Relaxed structures from a DFT study of As on P's site in BP (F-43m); neutral

They can include metastable forms, forms that only their symmetry keeps from distorting, and reference structures, such as a clean host or a free molecule. Many lattices were held, and may come from another functional.

A supercell with the defect (1 As, 32 B and 31 P atoms), relaxed in r2SCAN:
64
Lattice="0 9.0641 0 -9.0641 0 0 0 0 9.0641" pbc="T T T"
B -4.531 0.002 0
B -2.265 2.266 0
B -9.062 4.533 0
B -4.525 4.539 -0.001
B -6.798 6.8 0
B -2.271 6.794 -0.001
As -7.932 1.132 1.134
P -3.4 1.132 1.134
P -5.656 3.408 1.13
P -1.144 3.408 1.138
P -7.932 5.664 1.134
P -3.4 5.664 1.134
P -5.656 7.92 1.138
P -1.144 7.92 1.13
B -2.265 0.002 2.264
B -4.531 2.266 2.264
B -0.041 2.31 2.307
B -6.798 4.533 2.264
B -2.271 4.539 2.264
B -9.062 6.8 2.264
B -4.525 6.794 2.264
B -6.754 9.023 2.307
P -5.656 1.128 3.41
P -1.144 1.136 3.41
P -7.936 3.408 3.41
P -3.402 3.398 3.401
P -5.666 5.663 3.401
P -1.135 5.665 3.401
P -7.928 7.92 3.41
P -3.399 7.93 3.401
B -9.062 0.002 4.531
B -4.525 0.002 4.537
B -6.798 2.266 4.531
B -2.271 2.267 4.537
B -9.062 4.539 4.537
B -4.531 4.533 4.53
B -6.797 6.794 4.537
B -2.264 6.8 4.53
P -7.932 1.132 5.666
P -3.4 1.132 5.666
P -5.666 3.398 5.665
P -1.135 3.398 5.668
P -7.932 5.664 5.666
P -3.4 5.664 5.666
P -5.666 7.93 5.668
P -1.135 7.93 5.665
B -6.798 0.002 6.797
B -2.271 0.002 6.791
B -9.062 2.266 6.797
B -4.525 2.267 6.791
B -6.797 4.539 6.791
B -2.264 4.533 6.797
B -9.062 6.794 6.791
B -4.531 6.8 6.797
P -5.656 1.136 7.922
P -1.144 1.128 7.922
P -7.928 3.408 7.922
P -3.399 3.398 7.932
P -5.666 5.665 7.932
P -1.135 5.663 7.932
P -7.936 7.92 7.922
P -3.402 7.93 7.932
B -6.754 2.31 9.02
B -0.041 9.023 9.02

A supercell with the defect (1 As, 108 B and 107 P atoms), relaxed in r2SCAN:
216
Lattice="0 13.5962 0 -13.5962 0 0 0 0 13.5962" pbc="T T T"
B -9.063 0.001 0.001
B -4.533 0 -0.001
B -6.797 2.267 -0.001
B -2.267 2.265 0.001
B -9.055 4.541 -0.001
B -4.532 4.533 0
B 0.001 4.533 0.001
B -11.329 6.799 -0.001
B -6.796 6.801 0
B -2.267 6.799 0
B -9.063 9.064 0
B -4.534 9.062 0
B 0 9.064 -0.001
B -11.331 11.33 0.001
B -6.797 11.33 0
B -2.275 11.322 -0.001
As -12.463 1.133 1.133
P -7.93 1.133 1.133
P -3.401 1.133 1.133
P -10.185 3.411 1.129
P -5.665 3.399 1.133
P -1.145 3.411 1.138
P -12.463 5.666 1.133
P -7.927 5.669 1.133
P -3.404 5.669 1.134
P -10.197 7.931 1.133
P -5.665 7.931 1.133
P -1.134 7.931 1.133
P -12.463 10.195 1.133
P -7.927 10.192 1.134
P -3.404 10.192 1.133
P -10.185 12.451 1.138
P -5.665 12.462 1.133
P -1.145 12.451 1.129
B -6.797 0 2.266
B -2.267 0.001 2.265
B -9.063 2.265 2.265
B -4.533 2.267 2.266
B -0.044 2.31 2.31
B -11.331 4.533 2.265
B -6.797 4.533 2.266
B -2.275 4.541 2.266
B -9.063 6.799 2.266
B -4.534 6.801 2.266
B 0 6.799 2.266
B -11.329 9.064 2.266
B -6.796 9.062 2.266
B -2.267 9.064 2.266
B -9.055 11.322 2.266
B -4.532 11.33 2.266
B 0.001 11.33 2.265
B -11.286 13.552 2.31
P -10.185 1.129 3.411
P -5.665 1.133 3.4
P -1.145 1.137 3.411
P -12.468 3.411 3.411
P -7.931 3.399 3.399
P -3.402 3.4 3.401
P -10.197 5.665 3.399
P -5.666 5.665 3.4
P -1.135 5.668 3.401
P -12.463 7.931 3.4
P -7.931 7.93 3.4
P -3.4 7.931 3.4
P -10.196 10.194 3.401
P -5.665 10.196 3.4
P -1.133 10.197 3.399
P -12.459 12.451 3.411
P -7.929 12.462 3.401
P -3.399 12.463 3.399
B -9.055 0 4.541
B -4.532 0 4.533
B 0.001 0.001 4.533
B -11.331 2.265 4.533
B -6.797 2.266 4.533
B -2.275 2.267 4.541
B -9.064 4.532 4.532
B -4.533 4.533 4.533
B 0 4.541 4.541
B -11.33 6.799 4.533
B -6.798 6.798 4.532
B -2.267 6.8 4.533
B -9.063 9.063 4.533
B -4.532 9.064 4.532
B 0 9.064 4.533
B -11.329 11.322 4.541
B -6.797 11.329 4.533
B -2.266 11.331 4.532
P -12.463 1.133 5.667
P -7.927 1.132 5.67
P -3.404 1.133 5.67
P -10.197 3.399 5.665
P -5.666 3.399 5.666
P -1.135 3.4 5.668
P -12.464 5.669 5.67
P -7.931 5.665 5.665
P -3.4 5.665 5.666
P -10.197 7.93 5.666
P -5.665 7.931 5.666
P -1.134 7.931 5.666
P -12.463 10.192 5.67
P -7.931 10.196 5.666
P -3.399 10.197 5.665
P -10.196 12.462 5.668
P -5.665 12.462 5.666
P -1.133 12.463 5.665
B -11.329 0 6.799
B -6.796 0 6.8
B -2.267 0 6.798
B -9.063 2.266 6.798
B -4.534 2.266 6.8
B 0 2.267 6.799
B -11.33 4.533 6.798
B -6.798 4.533 6.798
B -2.267 4.533 6.799
B -9.064 6.798 6.798
B -4.532 6.799 6.798
B 0 6.8 6.8
B -11.33 9.062 6.8
B -6.798 9.064 6.798
B -2.266 9.064 6.798
B -9.063 11.329 6.799
B -4.532 11.33 6.798
B 0 11.33 6.798
P -10.197 1.133 7.931
P -5.665 1.133 7.931
P -1.134 1.133 7.931
P -12.463 3.399 7.931
P -7.931 3.399 7.931
P -3.4 3.399 7.932
P -10.197 5.665 7.931
P -5.665 5.665 7.931
P -1.134 5.665 7.932
P -12.463 7.931 7.931
P -7.931 7.931 7.931
P -3.399 7.931 7.931
P -10.197 10.196 7.932
P -5.665 10.197 7.931
P -1.134 10.196 7.931
P -12.463 12.462 7.931
P -7.931 12.462 7.932
P -3.4 12.462 7.931
B -9.063 0 9.064
B -4.534 0 9.062
B 0 0 9.063
B -11.329 2.267 9.063
B -6.796 2.266 9.062
B -2.267 2.266 9.063
B -9.063 4.533 9.063
B -4.532 4.533 9.064
B 0 4.533 9.064
B -11.33 6.801 9.062
B -6.798 6.799 9.064
B -2.266 6.798 9.064
B -9.064 9.064 9.064
B -4.532 9.064 9.064
B 0 9.062 9.062
B -11.33 11.33 9.063
B -6.798 11.33 9.064
B -2.267 11.329 9.063
P -12.463 1.133 10.196
P -7.927 1.133 10.193
P -3.404 1.132 10.193
P -10.196 3.4 10.195
P -5.665 3.399 10.197
P -1.133 3.399 10.197
P -12.463 5.669 10.193
P -7.931 5.665 10.197
P -3.399 5.665 10.197
P -10.197 7.931 10.197
P -5.665 7.931 10.197
P -1.134 7.93 10.197
P -12.464 10.192 10.193
P -7.931 10.197 10.197
P -3.4 10.196 10.197
P -10.197 12.463 10.197
P -5.666 12.462 10.197
P -1.135 12.462 10.195
B -11.331 0.001 11.329
B -6.797 0 11.329
B -2.275 0 11.321
B -9.055 2.267 11.321
B -4.532 2.266 11.329
B 0.001 2.265 11.329
B -11.329 4.541 11.321
B -6.797 4.533 11.329
B -2.266 4.532 11.33
B -9.063 6.8 11.329
B -4.532 6.798 11.33
B 0 6.799 11.329
B -11.33 9.064 11.329
B -6.798 9.064 11.33
B -2.267 9.063 11.329
B -9.064 11.331 11.33
B -4.533 11.329 11.329
B 0 11.322 11.321
P -10.185 1.137 12.451
P -5.665 1.133 12.463
P -1.145 1.128 12.452
P -12.459 3.411 12.451
P -7.929 3.4 12.462
P -3.399 3.399 12.463
P -10.196 5.668 12.462
P -5.665 5.665 12.463
P -1.133 5.665 12.463
P -12.463 7.931 12.463
P -7.931 7.931 12.463
P -3.4 7.93 12.463
P -10.197 10.197 12.463
P -5.666 10.196 12.463
P -1.135 10.194 12.462
P -12.468 12.451 12.452
P -7.931 12.463 12.463
P -3.402 12.462 12.462
B -11.286 2.311 13.552
B -0.044 13.552 13.552

A supercell with the defect (1 As, 32 B and 31 P atoms), relaxed in HSE06 with r2SCAN's correction to the forces for the k-mesh:
64
Lattice="0 9.0329 0 -9.0329 0 0 0 0 9.0329" pbc="T T T"
B -4.515 0.002 -0.001
B -2.257 2.259 -0.001
B -9.031 4.518 -0.001
B -6.774 6.776 -0.001
As -7.905 1.128 1.131
P -3.389 1.128 1.13
P -5.637 3.396 1.127
P -1.141 3.396 1.134
P -7.905 5.644 1.13
P -3.389 5.644 1.131
P -5.637 7.892 1.134
P -1.141 7.892 1.127
B -2.257 0.002 2.256
B -4.515 2.259 2.256
B -0.04 2.302 2.299
B -6.774 4.518 2.256
B -2.263 4.524 2.256
B -9.031 6.776 2.256
B -4.509 6.77 2.256
B -6.731 8.992 2.299
P -5.637 1.124 3.399
P -1.141 1.132 3.399
P -7.909 3.396 3.399
P -3.39 3.386 3.389
P -5.647 5.643 3.389
P -1.131 5.645 3.389
P -7.901 7.892 3.399
P -3.388 7.902 3.389
B -9.031 0.002 4.515
B -4.509 0.002 4.521
B -6.774 2.259 4.515
B -2.263 2.259 4.521
B -9.031 4.524 4.521
B -4.515 4.518 4.515
B -6.774 6.77 4.521
B -2.257 6.776 4.515
P -7.905 1.128 5.647
P -3.389 1.128 5.647
P -5.647 3.386 5.646
P -1.131 3.386 5.648
P -7.905 5.644 5.647
P -3.389 5.644 5.647
P -5.647 7.902 5.648
P -1.131 7.902 5.646
B -6.774 0.002 6.774
B -2.263 0.002 6.768
B -9.031 2.259 6.774
B -4.509 2.259 6.768
B -6.774 4.524 6.768
B -2.257 4.518 6.774
B -9.031 6.77 6.768
B -4.515 6.776 6.774
P -5.637 1.131 7.895
P -1.141 1.124 7.895
P -7.901 3.396 7.895
P -3.388 3.386 7.905
P -5.647 5.645 7.905
P -1.131 5.643 7.905
P -7.909 7.892 7.895
P -3.39 7.902 7.905
B -6.732 2.301 8.99
B -4.509 4.524 9.032
B -2.263 6.77 9.032
B -0.04 8.992 8.99

A supercell with the defect (1 As, 32 B and 31 P atoms), relaxed in PBEsol with r2SCAN's correction to the forces for the k-mesh:
64
Lattice="0 9.0421 0 -9.0421 0 0 0 0 9.0421" pbc="T T T"
B -4.52 0.002 -0.001
B -2.259 2.261 -0.001
B -9.04 4.522 -0.001
B -6.781 6.783 -0.001
As -7.913 1.129 1.132
P -3.392 1.129 1.132
P -5.642 3.4 1.128
P -1.142 3.4 1.135
P -3.392 5.65 1.132
P -7.913 5.65 1.132
P -5.642 7.9 1.135
P -1.142 7.9 1.128
B -2.259 0.002 2.258
B -4.52 2.261 2.258
B -0.042 2.305 2.303
B -6.781 4.522 2.258
B -2.265 4.528 2.259
B -9.04 6.783 2.258
B -4.514 6.777 2.259
B -6.737 9 2.303
P -5.642 1.125 3.403
P -1.142 1.132 3.403
P -7.917 3.4 3.403
P -3.393 3.39 3.392
P -5.652 5.649 3.392
P -1.132 5.651 3.392
P -7.91 7.9 3.403
P -3.391 7.91 3.392
B -9.04 0.002 4.519
B -4.514 0.002 4.526
B -6.781 2.261 4.519
B -2.265 2.262 4.526
B -9.04 4.528 4.526
B -4.52 4.522 4.519
B -6.781 6.777 4.526
B -2.259 6.783 4.519
P -7.913 1.129 5.653
P -3.392 1.129 5.653
P -5.652 3.39 5.652
P -1.132 3.39 5.654
P -7.913 5.65 5.653
P -3.392 5.65 5.653
P -5.652 7.91 5.654
P -1.132 7.91 5.652
B -6.781 0.002 6.78
B -2.265 0.002 6.774
B -9.04 2.261 6.78
B -4.514 2.262 6.774
B -6.781 4.528 6.774
B -2.259 4.522 6.781
B -9.04 6.777 6.774
B -4.52 6.783 6.781
P -5.642 1.132 7.903
P -1.142 1.125 7.903
P -7.91 3.4 7.903
P -3.391 3.39 7.913
P -1.132 5.649 7.913
P -5.652 5.651 7.913
P -7.917 7.9 7.903
P -3.393 7.91 7.913
B -6.737 2.306 8.997
B -4.514 4.528 9.041
B -2.265 6.777 9.041
B -0.042 9 8.997
